Computed properties of Ni2OTe (P3m1)

This crystal was built from Co2OTe (P3m1; itself made from ZnO by substitution) by replacing Co by Ni.

Structure relaxed by PBEsol in the program VASP. Also run on that structure: r2SCAN (VASP).

Computing times, on virtual CPUs of a shared server
Method | k-points | One run
PBEsol (VASP) | 14×14×7 | 1.9 min on 1 CPU
r2SCAN (VASP) | 14×14×7 | 6.5 min on 2 CPUs
One run is the wall time to compute the 4-atom cell from scratch, at fixed geometry with those k-points, plus any analysis of its bands, orbitals and charges, which differs between methods.

A machine-learned potential finds that this structure, once disturbed, distorts and gains at least 32 meV per atom. The density of states is a broadened average over interpolated bands, and can be 20% or more from the value at the Fermi level itself. The properties listed below are for a state with no moment on Ni. The Fermi velocity is from interpolated bands, which at times puts it 10 to 20% too low.

The crystal is trigonal, P3m1 (No. 156), with a = 3.415 Å, c = 5.845 Å. Its sites are O 1b (1/3, 2/3, 0.912); Ni 1b (1/3, 2/3, 0.596), 1a (0, 0, 0.905); Te 1a (0, 0, 0.348).

Method | Formation energy (eV/atom) | Volume per atom (Å³) | Density of states at E_F (states/eV per atom) | Mean Fermi velocity (10⁵ m/s)
PBEsol | −0.266 | 14.76 | 0.91 | 3.2
r2SCAN | n/a | n/a | 0.82 | 3.6

It has no band gap in PBEsol, and the states at the Fermi level are mainly Ni d. The machine-learned potential PET-OMat-S has no result, as it relaxes the crystal to another structure.